CoAlGe (Imma)

CoAlGe was built from CoSi2 (Fm-3m) by making a 1 + 1 superlattice of Si and Ge (001) planes, then replacing Si by Al, then rearranging the Ge and Al atoms into a pattern of space group Imma.

Structure relaxed by r2SCAN in the program VASP. Relaxed separately: PBEsol (VASP) and the machine-learned potential MACE-MPA-0.

Computing times, on virtual CPUs of a shared Intel Xeon server
Method | k-points | One run
r2SCAN (VASP) | 6×6×6 | not given
r2SCAN (GPAW) | 6×6×6 | 5.9 min on 8 CPUs
PBEsol (VASP) | 6×6×6 | not given
MACE-MPA-0 | n/a | under 1 s on 1 CPU
PBEsol+DMFT (w2dynamics) | 6×6×6 | not given
One run is the wall time to compute the 12-atom cell from scratch, at fixed geometry with those k-points, plus any analysis of its bands, orbitals and charges, which differs between methods. DMFT's k-points and times are for primitive cells, which can have fewer atoms, and one run covers its bands and all the iterations of its loop.

The properties listed below are for a state with no moment on Co. The density of states is a broadened average over interpolated bands, and can be 20% or more from the value at the Fermi level itself.

The crystal is orthorhombic (Imma). Its primitive cell in extended XYZ format, in Å:
12
Lattice="-3.9789 3.9789 0 3.877 3.877 0 0.051 -3.9279 -5.6408" pbc="T T T"
Ge -1.964 0.025 -4.324
Ge -0.076 5.892 -1.317
Ge 0.025 -1.964 -4.324
Ge 1.913 3.902 -1.317
Al 1.964 -0.025 -4.187
Al -0.025 1.964 -1.454
Al -0.025 1.964 -4.187
Al -2.015 3.953 -1.454
Co 0 0 0
Co -0.051 3.928 0
Co -2.079 1.9 -2.82
Co 2.028 2.028 -2.82

At 0 K, MACE-MPA-0 finds no imaginary vibration in a supercell of 24 atoms. In r2SCAN another ordering, of space group I-4m2, lies 26 meV/atom lower.

Formation energy (eV/atom): r2SCAN gives −0.196, PBEsol gives −0.309, MACE-MPA-0 gives −0.275
Volume per atom (Å³): r2SCAN gives 14.50, PBEsol gives 14.45, MACE-MPA-0 gives 14.85
Bulk modulus (GPa): MACE-MPA-0 gives 127
Density of states within 0.4 eV of E_F (states/eV per atom): r2SCAN gives 0.60, PBEsol gives 0.63

It has no band gap in r2SCAN, and the states at the Fermi level are mainly Co d. Dynamical mean-field theory (PBEsol+DMFT in w2dynamics; U = 7.3 eV and J = 0.88 eV on Co d) describes the paramagnet at 600 K. Such results depend on U and J. The paramagnet is a Fermi liquid. It has a mass enhancement of 1.2 and no large unscreened d moment.